Relaxed structures: PbSi2C3

Biaxial strain was applied to PbSi2C3 in the (11-20) plane. Positive strain is tensile. Indices refer to the conventional cell of the ordered crystal (P63mc). The atoms and the rest of the lattice relaxed, so that the only stress is the imposed one.

PbSi2C3 (P63mc), -3% biaxial strain in the (11-20) plane, relaxed in PBEsol (VASP):
{"group": "Cmc2_1", "cell": {"a": 3.329, "b": 5.503, "c": 15.889}, "sites": [["C", "4a", 0, 0.0132, 0.3928], ["C", "4a", 0, 0.3279, 0.6916], ["C", "4a", 0, 0.3295, 0.0422], ["Pb", "4a", 0, 0.3292, 0.8316], ["Si", "4a", 0, 0.0068, 0.5065], ["Si", "4a", 0, 0.3354, 0.1585]]}

PbSi2C3 (P63mc), -1.5% biaxial strain in the (11-20) plane, relaxed in PBEsol (VASP):
{"group": "Cmc2_1", "cell": {"a": 3.299, "b": 5.589, "c": 16.134}, "sites": [["C", "4a", 0, 0.0057, 0.3932], ["C", "4a", 0, 0.3312, 0.6917], ["C", "4a", 0, 0.3317, 0.0425], ["Pb", "4a", 0, 0.3317, 0.8315], ["Si", "4a", 0, 0.0029, 0.5061], ["Si", "4a", 0, 0.3341, 0.1581]]}

PbSi2C3 (P63mc), +1.5% biaxial strain in the (11-20) plane, relaxed in PBEsol (VASP):
{"group": "Cmc2_1", "cell": {"a": 3.256, "b": 5.759, "c": 16.626}, "sites": [["C", "4a", 0, 0.0043, 0.3939], ["C", "4a", 0, 0.3345, 0.1916], ["C", "4a", 0, 0.3348, 0.5428], ["Pb", "4a", 0, 0.334, 0.3319], ["Si", "4a", 0, 0.002, 0.5054], ["Si", "4a", 0, 0.333, 0.6574]]}

PbSi2C3 (P63mc), +3% biaxial strain in the (11-20) plane, relaxed in PBEsol (VASP):
{"group": "Cmc2_1", "cell": {"a": 3.24, "b": 5.844, "c": 16.871}, "sites": [["C", "4a", 0, 0.0072, 0.3943], ["C", "4a", 0, 0.335, 0.1913], ["C", "4a", 0, 0.336, 0.5429], ["Pb", "4a", 0, 0.334, 0.3323], ["Si", "4a", 0, 0.0032, 0.5052], ["Si", "4a", 0, 0.3328, 0.657]]}

PbSi2C3 (P63mc), +3% biaxial strain in the (11-20) plane, other dimensions held, relaxed in PBEsol (VASP):
{"group": "Cmc2_1", "cell": {"a": 3.276, "b": 5.844, "c": 16.871}, "sites": [["C", "4a", 0, 0.0052, 0.3941], ["C", "4a", 0, 0.3344, 0.1913], ["C", "4a", 0, 0.3353, 0.5429], ["Pb", "4a", 0, 0.3338, 0.3326], ["Si", "4a", 0, 0.0023, 0.5052], ["Si", "4a", 0, 0.333, 0.6571]]}
